Relaxed structures: TaNbPd

In TaNbPd, a fraction x of the Pd atoms was replaced by Ni. Every composition used one cell of 12 atoms with 4 of these sites, and the atoms and the lattice relaxed.

TaNbPd (P4/nmm), relaxed in PBEsol (our DFT code):
{"group": "P4/nmm", "origin": 2, "cell": {"a": 3.276, "c": 9.256}, "sites": [["Nb", "2c", 0.25, 0.25, 0.4158], ["Pd", "2c", 0.25, 0.25, 0.0843], ["Ta", "2c", 0.25, 0.25, 0.7669]]}

TaNbPd (P4/nmm), relaxed in optPBE-vdW (VASP):
{"group": "P4/nmm", "origin": 2, "cell": {"a": 3.318, "c": 9.415}, "sites": [["Nb", "2c", 0.25, 0.25, 0.4159], ["Pd", "2c", 0.25, 0.25, 0.0858], ["Ta", "2c", 0.25, 0.25, 0.765]]}

TaNbPd (P4/nmm), relaxed in HISS (our DFT code):
{"group": "P4/nmm", "origin": 2, "cell": {"a": 3.271, "c": 9.422}, "sites": [["Nb", "2c", 0.25, 0.25, 0.416], ["Pd", "2c", 0.25, 0.25, 0.086], ["Ta", "2c", 0.25, 0.25, 0.7656]]}

TaNbPd (P4/nmm), relaxed in optB88-vdW (SIESTA):
{"group": "P4/nmm", "origin": 2, "cell": {"a": 3.306, "c": 9.399}, "sites": [["Nb", "2c", 0.25, 0.25, 0.5845], ["Pd", "2c", 0.25, 0.25, 0.9139], ["Ta", "2c", 0.25, 0.25, 0.2353]]}

Ta4Nb4NiPd3 (I4mm), relaxed in HISS (our DFT code):
{"group": "I4mm", "cell": {"a": 4.605, "c": 18.626}, "sites": [["Nb", "2a", 0, 0, 0.0438], ["Nb", "2a", 0, 0, 0.5425], ["Nb", "4b", 0, 0.5, 0.4581], ["Ni", "2a", 0, 0, 0.2044], ["Pd", "2a", 0, 0, 0.7081], ["Pd", "4b", 0, 0.5, 0.2898], ["Ta", "2a", 0, 0, 0.3659], ["Ta", "2a", 0, 0, 0.8668], ["Ta", "4b", 0, 0.5, 0.1364]]}

Ta2Nb2NiPd (P4mm), relaxed in PBEsol (our DFT code):
{"group": "P4mm", "cell": {"a": 3.23, "c": 9.131}, "sites": [["Nb", "1a", 0, 0, 0.4163], ["Nb", "1b", 0.5, 0.5, 0.5891], ["Ni", "1b", 0.5, 0.5, 0.9138], ["Pd", "1a", 0, 0, 0.0726], ["Ta", "1a", 0, 0, 0.7775], ["Ta", "1b", 0.5, 0.5, 0.2305]]}

Ta2Nb2NiPd (P4mm), relaxed in LDA (VASP):
{"group": "P4mm", "cell": {"a": 3.209, "c": 9.059}, "sites": [["Nb", "1a", 0, 0, 0.4163], ["Nb", "1b", 0.5, 0.5, 0.5893], ["Ni", "1b", 0.5, 0.5, 0.9142], ["Pd", "1a", 0, 0, 0.0721], ["Ta", "1a", 0, 0, 0.7778], ["Ta", "1b", 0.5, 0.5, 0.2303]]}

Ta2Nb2NiPd (P4mm), relaxed in optPBE-vdW (VASP):
{"group": "P4mm", "cell": {"a": 3.274, "c": 9.265}, "sites": [["Nb", "1a", 0, 0, 0.4164], ["Nb", "1b", 0.5, 0.5, 0.5892], ["Ni", "1b", 0.5, 0.5, 0.9123], ["Pd", "1a", 0, 0, 0.0735], ["Ta", "1a", 0, 0, 0.7767], ["Ta", "1b", 0.5, 0.5, 0.2321]]}

Ta2Nb2NiPd (P4mm), relaxed in r2SCAN (our DFT code):
{"group": "P4mm", "cell": {"a": 3.247, "c": 9.215}, "sites": [["Nb", "1a", 0, 0, 0.416], ["Nb", "1b", 0.5, 0.5, 0.5893], ["Ni", "1b", 0.5, 0.5, 0.9132], ["Pd", "1a", 0, 0, 0.0728], ["Ta", "1a", 0, 0, 0.7783], ["Ta", "1b", 0.5, 0.5, 0.2304]]}

Ta2Nb2NiPd (P4mm), relaxed in HSE06 (our DFT code):
{"group": "P4mm", "cell": {"a": 3.237, "c": 9.23}, "sites": [["Nb", "1a", 0, 0, 0.4163], ["Nb", "1b", 0.5, 0.5, 0.5887], ["Ni", "1b", 0.5, 0.5, 0.9125], ["Pd", "1a", 0, 0, 0.0732], ["Ta", "1a", 0, 0, 0.7781], ["Ta", "1b", 0.5, 0.5, 0.2312]]}

Ta2Nb2NiPd (P4mm), relaxed in HISS (our DFT code):
{"group": "P4mm", "cell": {"a": 3.231, "c": 9.236}, "sites": [["Nb", "1a", 0, 0, 0.4162], ["Nb", "1b", 0.5, 0.5, 0.5887], ["Ni", "1b", 0.5, 0.5, 0.9121], ["Pd", "1a", 0, 0, 0.0732], ["Ta", "1a", 0, 0, 0.7789], ["Ta", "1b", 0.5, 0.5, 0.2308]]}

Ta2Nb2NiPd (P4mm), relaxed in optB88-vdW (SIESTA):
{"group": "P4mm", "cell": {"a": 3.26, "c": 9.239}, "sites": [["Nb", "1a", 0, 0, 0.4161], ["Nb", "1b", 0.5, 0.5, 0.5897], ["Ni", "1b", 0.5, 0.5, 0.9114], ["Pd", "1a", 0, 0, 0.0734], ["Ta", "1a", 0, 0, 0.7772], ["Ta", "1b", 0.5, 0.5, 0.2321]]}

Ta4Nb4Ni3Pd (I4mm), relaxed in r2SCAN (our DFT code):
{"group": "I4mm", "cell": {"a": 4.57, "c": 18.208}, "sites": [["Nb", "2a", 0, 0, 0.4558], ["Nb", "2a", 0, 0, 0.9574], ["Nb", "4b", 0, 0.5, 0.0446], ["Ni", "2a", 0, 0, 0.2881], ["Ni", "4b", 0, 0.5, 0.2101], ["Pd", "2a", 0, 0, 0.7852], ["Ta", "2a", 0, 0, 0.1424], ["Ta", "2a", 0, 0, 0.6385], ["Ta", "4b", 0, 0.5, 0.3615]]}

Ta4Nb4Ni3Pd (I4mm), relaxed in HISS (our DFT code):
{"group": "I4mm", "cell": {"a": 4.547, "c": 18.249}, "sites": [["Nb", "2a", 0, 0, 0.4563], ["Nb", "2a", 0, 0, 0.9574], ["Nb", "4b", 0, 0.5, 0.0443], ["Ni", "2a", 0, 0, 0.2888], ["Ni", "4b", 0, 0.5, 0.2096], ["Pd", "2a", 0, 0, 0.7854], ["Ta", "2a", 0, 0, 0.1426], ["Ta", "2a", 0, 0, 0.639], ["Ta", "4b", 0, 0.5, 0.3614]]}

TaNbNi (P4/nmm), relaxed in PBEsol (our DFT code):
{"group": "P4/nmm", "origin": 2, "cell": {"a": 3.193, "c": 8.938}, "sites": [["Nb", "2c", 0.25, 0.25, 0.5891], ["Ni", "2c", 0.25, 0.25, 0.9267], ["Ta", "2c", 0.25, 0.25, 0.217]]}

TaNbNi (P4/nmm), relaxed in optPBE-vdW (VASP):
{"group": "P4/nmm", "origin": 2, "cell": {"a": 3.237, "c": 9.058}, "sites": [["Nb", "2c", 0.25, 0.25, 0.5891], ["Ni", "2c", 0.25, 0.25, 0.9258], ["Ta", "2c", 0.25, 0.25, 0.2177]]}

TaNbNi (P4/nmm), relaxed in HISS (our DFT code):
{"group": "P4/nmm", "origin": 2, "cell": {"a": 3.193, "c": 9.024}, "sites": [["Nb", "2c", 0.25, 0.25, 0.5886], ["Ni", "2c", 0.25, 0.25, 0.9259], ["Ta", "2c", 0.25, 0.25, 0.2152]]}
